Crystal record: KB2C6 (Amm2)

KB2C6 was modelled from CsB2C6 (Amm2; itself made from CsC8 by substitution) by replacing Cs by K.

PBE: plane-wave DFT (VASP), gave the structure
PET-OMat-S: machine-learned potential, relaxed for itself

Computing times, on virtual CPUs of a shared server
Method | k-points | One run
PBE (VASP) | 5×7×7 | not given
r2SCAN (GPAW) | 5×7×7 | 3.1 min on 8 CPUs
PET-OMat-S | n/a | under 1 s on 1 CPU
One run is the wall time to compute the 9-atom cell from scratch, at fixed geometry with those k-points, plus any analysis of its bands, orbitals and charges, which differs between methods.

The density of states is a broadened average over interpolated bands, and can be 20% or more from the value at the Fermi level itself. The formation energy's elemental references include diamond-cubic C.

The crystal is orthorhombic (Amm2). Its primitive cell in JSON:
{"lattice_angstrom": [[0.0, 5.4684, 0.0], [2.556, 0.0, -4.5221], [-2.556, 0.0, -4.5221]], "species": ["B", "B", "C", "C", "C", "C", "C", "C", "K"], "fractional": [[0.0, 0.665, 0.1665], [0.0, 0.1665, 0.665], [0.0, 0.1673, 0.1673], [0.0, 0.8354, 0.3363], [0.0, 0.3363, 0.8354], [0.0, 0.8245, 0.8245], [0.0, 0.3242, 0.3242], [0.0, 0.6671, 0.6671], [0.5, 0.0137, 0.0137]]}

At 0 K, PET-OMat-S finds it unstable, with imaginary vibration at the zone centre (down to 68i cm⁻¹).

Property | Method and value
Formation energy (eV/atom) | PBE gives −0.079, PET-OMat-S gives −0.080
Volume per atom (Å³) | PBE gives 14.05, PET-OMat-S gives 14.04
Density of states at E_F (states/eV per atom) | PBE gives 0.23

It has no band gap in PBE, and the states at the Fermi level are mainly C p.